Relaxed structures: HfAgZn

The outermost plane of Ag on both faces of a (100) film of HfAgZn was replaced by Cu, Pd or Au. The film has 15 atoms in its cell. They relaxed, at the in-plane lattice that an earlier step gave it.

A (100) film of HfAgZn, about 8 Å thick (on the ordered crystal's own axes), relaxed in PBEsol (GPAW):
15
Lattice="3.11 0 0 0 10.7187 0 0 0 19.2194" pbc="T T F"
Zn 1.555 8.127 6.293
Ag 1.555 4.203 6.547
Hf 1.555 0.914 6.692
Ag 0 6.355 7.627
Hf 0 9.548 8.08
Zn 0 2.965 8.189
Hf 1.555 1.043 9.61
Ag 1.555 4.79 9.61
Zn 1.555 7.533 9.61
Zn 0 2.965 11.03
Hf 0 9.548 11.14
Ag 0 6.355 11.593
Hf 1.555 0.914 12.527
Ag 1.555 4.203 12.673
Zn 1.555 8.127 12.927

A (100) film of HfAgZn, about 8 Å thick (on the ordered crystal's own axes), with Cu for the outermost Ag, relaxed in PBEsol (GPAW):
15
Lattice="3.11 0 0 0 10.7187 0 0 0 19.6586" pbc="T T F"
Zn 1.555 8.091 6.558
Hf 1.555 0.951 6.924
Cu 1.555 4.245 7.054
Ag 0 6.291 7.839
Hf 0 9.564 8.304
Zn 0 2.971 8.38
Hf 1.555 1.06 9.829
Ag 1.555 4.777 9.829
Zn 1.555 7.526 9.829
Zn 0 2.971 11.278
Hf 0 9.564 11.354
Ag 0 6.291 11.82
Cu 1.555 4.245 12.605
Hf 1.555 0.951 12.735
Zn 1.555 8.091 13.1

A (100) film of HfAgZn, about 8 Å thick (on the ordered crystal's own axes), with Pd for the outermost Ag, relaxed in PBEsol (GPAW):
15
Lattice="3.11 0 0 0 10.7187 0 0 0 19.6586" pbc="T T F"
Pd 1.555 3.797 6.541
Hf 1.555 1.206 6.838
Zn 1.555 7.954 6.946
Ag 0 5.967 7.689
Hf 0 9.816 8.338
Zn 0 3.195 8.409
Hf 1.555 1.234 9.829
Ag 1.555 4.897 9.829
Zn 1.555 7.586 9.829
Zn 0 3.195 11.25
Hf 0 9.816 11.32
Ag 0 5.967 11.97
Zn 1.555 7.954 12.712
Hf 1.555 1.206 12.821
Pd 1.555 3.797 13.117

A (100) film of HfAgZn, about 8 Å thick (on the ordered crystal's own axes), with Au for the outermost Ag, relaxed in PBEsol (GPAW):
15
Lattice="3.11 0 0 0 10.7187 0 0 0 19.6586" pbc="T T F"
Zn 1.555 8.121 6.53
Au 1.555 4.019 6.742
Hf 1.555 0.991 6.904
Ag 0 6.304 7.778
Hf 0 9.583 8.279
Zn 0 3.024 8.493
Hf 1.555 1.051 9.829
Ag 1.555 4.89 9.829
Zn 1.555 7.562 9.829
Zn 0 3.024 11.166
Hf 0 9.583 11.38
Ag 0 6.304 11.881
Hf 1.555 0.991 12.755
Au 1.555 4.019 12.917
Zn 1.555 8.121 13.128
